Relaxed structures: TaNb5N6

Hydrostatic pressure was applied to TaNb5N6. The atoms and the lattice relaxed at each pressure.

TaNb5N6 (P-6m2), at 5 GPa, relaxed in PBE (VASP):
{"group": "P-6m2", "cell": {"a": 2.966, "c": 16.635}, "sites": [["N", "2g", 0, 0, 0.0832], ["N", "2g", 0, 0, 0.2497], ["N", "2g", 0, 0, 0.4169], ["Nb", "1c", "1/3", "2/3", 0], ["Nb", "2h", "1/3", "2/3", 0.3327], ["Nb", "2i", "2/3", "1/3", 0.1664], ["Ta", "1f", "2/3", "1/3", 0.5]]}

TaNb5N6 (P-6m2), at 10 GPa, relaxed in PBE (VASP):
{"group": "P-6m2", "cell": {"a": 2.952, "c": 16.555}, "sites": [["N", "2g", 0, 0, 0.0832], ["N", "2g", 0, 0, 0.2497], ["N", "2g", 0, 0, 0.4168], ["Nb", "1c", "1/3", "2/3", 0], ["Nb", "2h", "1/3", "2/3", 0.3327], ["Nb", "2i", "2/3", "1/3", 0.1664], ["Ta", "1f", "2/3", "1/3", 0.5]]}

TaNb5N6 (P-6m2), at 20 GPa, relaxed in PBE (VASP):
{"group": "P-6m2", "cell": {"a": 2.926, "c": 16.41}, "sites": [["N", "2g", 0, 0, 0.0832], ["N", "2g", 0, 0, 0.2497], ["N", "2g", 0, 0, 0.4167], ["Nb", "1c", "1/3", "2/3", 0], ["Nb", "2h", "1/3", "2/3", 0.3327], ["Nb", "2i", "2/3", "1/3", 0.1664], ["Ta", "1f", "2/3", "1/3", 0.5]]}
